Relaxed structures: NaAgSe

One point defect at a time was put into NaAgSe: Ag vacancy; Ag-on-Na antisite. The perfect cell has 24 atoms. Its lattice was held, and the atoms relaxed.

NaAgSe (P4/nmm), relaxed in r2SCAN (VASP):
{"group": "P4/nmm", "origin": 2, "cell": {"a": 4.629, "c": 6.528}, "sites": [["Ag", "2b", 0.25, 0.75, 0.5], ["Na", "2a", 0.25, 0.75, 0], ["Se", "2c", 0.25, 0.25, 0.2606]]}

A neutral Ag vacancy in NaAgSe (P4/nmm), 24-atom cell, relaxed in r2SCAN (VASP):
{"group": "I-4m2", "cell": {"a": 9.259, "c": 13.056}, "sites": [["Ag", "2a", 0, 0, 0], ["Ag", "4f", 0, 0.5, 0.0036], ["Ag", "8g", 0.2438, 0.2438, 0.5], ["Na", "2c", 0, 0.5, 0.25], ["Na", "2d", 0, 0.5, 0.75], ["Na", "4e", 0, 0, 0.2709], ["Na", "8h", 0.2458, 0.2542, 0.75], ["Se", "8i", 0, 0.2449, 0.1207], ["Se", "8i", 0, 0.2584, 0.6145]]}

A neutral Ag vacancy in NaAgSe (P4/nmm), 24-atom cell, relaxed in PBEsol (VASP):
{"group": "I-4m2", "cell": {"a": 9.17, "c": 12.97}, "sites": [["Ag", "2d", 0, 0.5, 0.75], ["Ag", "4e", 0, 0, 0.2457], ["Ag", "8h", 0.2462, 0.2538, 0.25], ["Na", "2a", 0, 0, 0], ["Na", "2b", 0, 0, 0.5], ["Na", "4f", 0, 0.5, 0.0221], ["Na", "8g", 0.2448, 0.2448, 0.5], ["Se", "8i", 0, 0.2418, 0.3602], ["Se", "8i", 0, 0.2554, 0.8675]]}

A neutral Ag-on-Na antisite in NaAgSe (P4/nmm), 24-atom cell, relaxed in r2SCAN (VASP):
{"group": "I-4m2", "cell": {"a": 9.259, "c": 13.056}, "sites": [["Ag", "2a", 0, 0, 0], ["Ag", "2b", 0, 0, 0.5], ["Ag", "2d", 0, 0.5, 0.75], ["Ag", "4f", 0, 0.5, 0.5092], ["Ag", "8g", 0.2485, 0.2485, 0], ["Na", "2c", 0, 0.5, 0.25], ["Na", "4e", 0, 0, 0.2553], ["Na", "8h", 0.2488, 0.2512, 0.75], ["Se", "8i", 0, 0.2497, 0.8771], ["Se", "8i", 0, 0.2525, 0.3823]]}

A neutral Ag-on-Na antisite in NaAgSe (P4/nmm), 24-atom cell, relaxed in PBEsol (VASP):
{"group": "I-4m2", "cell": {"a": 9.17, "c": 12.97}, "sites": [["Ag", "2a", 0, 0, 0], ["Ag", "2c", 0, 0.5, 0.25], ["Ag", "2d", 0, 0.5, 0.75], ["Ag", "4e", 0, 0, 0.2422], ["Ag", "8h", 0.2466, 0.2534, 0.25], ["Na", "2b", 0, 0, 0.5], ["Na", "4f", 0, 0.5, 0.5048], ["Na", "8g", 0.2483, 0.2483, 0], ["Se", "8i", 0, 0.2476, 0.6364], ["Se", "8i", 0, 0.2483, 0.1299]]}
